Crystal record: TaNbNi6 (Cmmm)

TaNbNi6 was built from TaNi3 (I4/mmm) by replacing 50% of the Ta by Nb in an ordered pattern.

How was it computed?
We optimised the atoms and lattice with plane-wave r2SCAN in VASP, keeping the symmetry. For comparison we relaxed it with PBEsol (VASP).

Computing times, on virtual CPUs of a shared AMD EPYC server
Method | k-points | One run
r2SCAN (VASP) | 10×10×8 | 3.8 min on 12 CPUs
PBEsol (VASP) | 10×10×8 | 2.7 min on 4 CPUs
One run is the wall time to compute the 8-atom cell from scratch, at fixed geometry with those k-points, plus any analysis of its bands, orbitals and charges, which differs between methods.

The properties listed below are for a state with no moment on Ni. The thermal expansion is from quasi-harmonic theory to first order, for the perfect crystal. Against 74 measured crystals, r2SCAN's mean coefficient was typically 10% off, and one time in ten 30% or more. PBEsol's was no worse, at 9% and 21%. The phonons were computed in supercells, with k-meshes of their own and a smearing of 0.3 eV. The learned potential's expansion is only a rough guide: typically 10% off PBEsol's, and at times a third or more. A metal's electrons add a small part, which the learned potential leaves out. The heat capacity is that of harmonic phonons and any free electrons at the static lattice, with the work of expansion. Against 65 measured crystals, the heat capacity in r2SCAN or PBEsol was typically 1.5% off, and one time in ten 5% or more.

Where are the atoms?
data_TaNbNi6
_symmetry_space_group_name_H-M 'Cmmm'
_symmetry_Int_Tables_number 65
_cell_length_a 5.097
_cell_length_b 7.419
_cell_length_c 5.096
_cell_angle_alpha 90
_cell_angle_beta 90
_cell_angle_gamma 90
loop_
_atom_site_label
_atom_site_fract_x
_atom_site_fract_y
_atom_site_fract_z
Ni1 0 0.5 0
Ni2 0 0 0.5
Ni3 0.25 0.25 0.2503
Nb1 0 0 0
Ta1 0 0.5 0.5

What is known of its stability?
At 0 K, r2SCAN finds no imaginary vibration at the zone centre.

What does the calculation predict?
Property | r2SCAN | PBEsol
Formation energy (eV/atom) | −0.309 | −0.354
Volume per atom (Å³) | 12.04 | 11.89
Mean linear thermal expansion coefficient at 300 K (10⁻⁶/K) | 8.64 | 8.69
Heat capacity at constant pressure at 300 K (J/(K·mol of atoms)) | 23.8 | 23.8

It has no band gap in r2SCAN, and the states at the Fermi level are mainly Ni d.